Tetragonal FeCo2Pt2Pd3 from first principles

This crystal was derived from MnPt4Pd3 (I4/mmm) by replacing Mn by Fe, then making a 2 + 2 superlattice of Pt and Co (001) planes.

VASP relaxed the cell in PBEsol, with PBE PAW potentials (Fe, Co, Pd, Pt), a 450 eV cutoff, Gaussian smearing of 0.1 eV. That geometry also served for r2SCAN (GPAW). A copy was also relaxed with the machine-learned potential MACE-MPA-0.

Computing times, on virtual CPUs of a shared Intel Xeon server
Method | k-points | One run
PBEsol (VASP) | 9×9×2 | not given
r2SCAN (GPAW) | 9×9×2 | 24 min on 8 CPUs
MACE-MPA-0 | n/a | under 1 s on 1 CPU
PBEsol+DMFT (w2dynamics) | 10×10×2 | not given
One run is the wall time to compute the 16-atom cell from scratch, at fixed geometry with those k-points, plus any analysis of its bands, orbitals and charges, which differs between methods. DMFT's k-points and times are for primitive cells, which can have fewer atoms, and one run covers its bands and all the iterations of its loop.

The density of states is a broadened average over interpolated bands, and can be 20% or more from the value at the Fermi level itself. The spins were started parallel, and another order may lie lower.

The crystal is tetragonal, P4/nmm (No. 129, origin choice 1), with a = 3.788 Å, c = 14.926 Å. Its sites are Fe 2c (0, 1/2, 0.2320); Pd 2c (1/2, 0, 0.2334), 2c (1/2, 0, 0.0007), 2c (1/2, 0, 0.4987); Co 4f (0, 0, 0.1204); Pt 4f (0, 0, 0.3630).

Formation energy (eV/atom): PBEsol gives −0.020, MACE-MPA-0 gives −0.038
Spin moment per atom (μB): PBEsol gives 0.99, r2SCAN gives 1.06
Volume per atom (Å³): PBEsol gives 13.38, MACE-MPA-0 gives 14.12
Bulk modulus (GPa): MACE-MPA-0 gives 198
Density of states within 0.4 eV of E_F (states/eV per atom): PBEsol gives 1.07, r2SCAN gives 0.83

It has no band gap in PBEsol, and the states at the Fermi level are mainly Co d, Pd d and Pt d. Dynamical mean-field theory (PBEsol+DMFT in w2dynamics; U = 7.3 eV and J = 0.88 eV on Co d; U = 6.6 eV and J = 0.82 eV on Fe d; U = 5.1 eV and J = 0.7 eV on Pd d) describes the paramagnet at 600 K. Such results depend on U and J. The paramagnet is a bad metal, in which d electrons of Fe scatter too strongly to form quasiparticles, so it has no mass enhancement. It has unscreened d moments of up to 2.8 μB.

At 0 K, MACE-MPA-0 finds no imaginary vibration in a supercell of 64 atoms.